Relaxed structures: CdGeP2

In CdGeP2, a fraction x of the Cd atoms was replaced by Zn. Every composition used one cell of 8 atoms with 2 of these sites, and the atoms and the lattice relaxed.

CdGeP2 (I-42d), relaxed in PBEsol (GPAW):
{"group": "I-42d", "cell": {"a": 5.713, "c": 10.867}, "sites": [["Cd", "4a", 0, 0, 0], ["Ge", "4b", 0, 0, 0.5], ["P", "8d", 0.2215, 0.25, 0.625]]}

ZnCdGe2P4 (I-4), relaxed in PBEsol (GPAW):
{"group": "I-4", "cell": {"a": 5.566, "c": 10.827}, "sites": [["Cd", "2c", 0, 0.5, 0.25], ["Ge", "2b", 0, 0, 0.5], ["Ge", "2d", 0, 0.5, 0.75], ["P", "8g", 0.2352, 0.2618, 0.6199], ["Zn", "2a", 0, 0, 0]]}

ZnCdGe2P4 (I-4), relaxed in PBE (Quantum ESPRESSO):
{"group": "I-4", "cell": {"a": 5.642, "c": 10.935}, "sites": [["Cd", "2c", 0, 0.5, 0.25], ["Ge", "2b", 0, 0, 0.5], ["Ge", "2d", 0, 0.5, 0.75], ["P", "8g", 0.2322, 0.2619, 0.6199], ["Zn", "2a", 0, 0, 0]]}

ZnCdGe2P4 (I-4), relaxed in r2SCAN (GPAW):
{"group": "I-4", "cell": {"a": 5.591, "c": 10.832}, "sites": [["Cd", "2c", 0, 0.5, 0.25], ["Ge", "2b", 0, 0, 0.5], ["Ge", "2d", 0, 0.5, 0.75], ["P", "8g", 0.2322, 0.2623, 0.6197], ["Zn", "2a", 0, 0, 0]]}

ZnCdGe2P4 (I-4), relaxed in LDA (CP2K):
{"group": "I-4", "cell": {"a": 5.516, "c": 10.711}, "sites": [["Cd", "2c", 0, 0.5, 0.25], ["Ge", "2b", 0, 0, 0.5], ["Ge", "2d", 0, 0.5, 0.75], ["P", "8g", 0.233, 0.2624, 0.6197], ["Zn", "2a", 0, 0, 0]]}

ZnGeP2 (I-42d), relaxed in PBEsol (GPAW):
{"group": "I-42d", "cell": {"a": 5.432, "c": 10.728}, "sites": [["Ge", "4b", 0, 0, 0.5], ["P", "8d", 0.249, 0.25, 0.625], ["Zn", "4a", 0, 0, 0]]}
